Pb2H7NS (Cc)

Pb2H7NS was built from C2H7NS (Cc) by replacing C by Pb.

How was it computed?
We optimised the atoms and lattice with plane-wave r2SCAN+rVV10 in our DFT code, keeping the symmetry. We then ran G0W0@HSE06 (VASP) on the result.

Computing times, on virtual CPUs of a shared AMD EPYC server
Method | k-points | One run
r2SCAN+rVV10 (our DFT code) | 4×4×2 | 63 s on 1 CPU
r2SCAN+rVV10 (VASP) | 4×4×2 | not given
r2SCAN+rVV10+SOC (our DFT code) | 4×4×2 | 71 s on 2 CPUs
TASK (VASP) | 4×4×2 | not given
B1WC (VASP) | 2×2×1 | not given
HSE06 (our DFT code) | 3×3×2 | 2 min on 1 CPU
G0W0@HSE06 (VASP) | 2×2×2 | not given
evGW0@r2SCAN (VASP) | 2×2×2 | not given
G0W0+BSE (VASP) | 5×5×3 | not given
One run is the wall time to compute the 22-atom cell from scratch, at fixed geometry with those k-points, plus any analysis of its bands, orbitals and charges, which differs between methods. Semilocal runs correct the energies, forces and stresses of HSE06 (our DFT code) for a coarse k-mesh, and a single run's time leaves them out. The time of a method with +BSE in its name includes its semilocal bands and screening, but not the run whose gap it borrows.

An atom moved by 3.0 Å as the cell relaxed, so its bonds may not be those that it was built with. The cell's proportions changed by 93% as it relaxed. The G0W0@HSE06 k-mesh misses a band edge, which was reached by a step of 0.35 eV along the r2SCAN+rVV10 bands. Spin-orbit coupling is left out of the properties listed below, though the crystal holds Pb. The formation energy's elemental references include the S8 molecule.

Where are the atoms?
data_Pb2H7NS
_symmetry_space_group_name_H-M 'Cc'
_symmetry_Int_Tables_number 9
_cell_length_a 7.16
_cell_length_b 11.131
_cell_length_c 8.618
_cell_angle_alpha 90
_cell_angle_beta 111.34
_cell_angle_gamma 90
loop_
_atom_site_label
_atom_site_fract_x
_atom_site_fract_y
_atom_site_fract_z
H1 0.2695 0.6029 0.0601
H2 0.0717 0.5564 0.302
H3 0.1247 0.3389 0.1309
H4 0.377 0.0938 0.5106
H5 0.0114 0.3297 0.4191
H6 0.3246 0.2143 0.7502
H7 0.2938 0.2023 0.9302
Pb1 0.3633 0.511 0.442
Pb2 0.2885 0.0584 0.2817
N1 0.3603 0.1642 0.8559
S1 0.3253 0.3192 0.2034

What does the calculation predict?
Band gap (eV): r2SCAN+rVV10 gives 1.74, G0W0@HSE06 gives 2.86
Formation energy (eV/atom): r2SCAN+rVV10 gives −0.073
Volume per atom (Å³): r2SCAN+rVV10 gives 14.54
Harmonic-mean electron mass (m_e): r2SCAN+rVV10 gives 0.346

In r2SCAN+rVV10 the gap is indirect; the valence edge is mainly Pb s, Pb p and S p; the conduction edge is mainly Pb p. The self-consistent evGW0@r2SCAN in the program VASP gives a band gap of 2.73 eV. Excitons were added by the Bethe-Salpeter equation (G0W0+BSE, in VASP), on r2SCAN bands moved rigidly to the gap of G0W0@HSE06. In tests, such excitons' binding energies lay 10 to 90% above those of published calculations. The ions are held still. In a polar crystal their screening weakens the real binding, at times severalfold if it is well under 1 eV. The equation's k-mesh and limited bands can put its refractive index 5% off, or 10% near the absorption edge. Too narrow a borrowed gap puts the excitons too low by as much, and an index too high. In G0W0+BSE, the lowest direct exciton's binding energy is 0.38 eV, the lowest bright exciton's energy is 2.72 eV and the mean refractive index at 589 nm is 2.83. The binding energy counts from the smallest direct gap, and that exciton is bright.